Relaxed structures: PtNiGeSi

In PtNiGeSi, every Pt atom was replaced by Co, Pd or Ir. Each began in the structure of PtNiGeSi, and the atoms and the lattice relaxed within its symmetry.

CoNiGeSi (P4mm), held on the lattice of PtNiGeSi, spin-polarized, relaxed in PBEsol (VASP):
{"group": "P4mm", "cell": {"a": 3.316, "c": 4.959}, "sites": [["Co", "1b", 0.5, 0.5, 0.3297], ["Ge", "1b", 0.5, 0.5, 0.8348], ["Ni", "1a", 0, 0, 0.6622], ["Si", "1a", 0, 0, 0.1733]]}
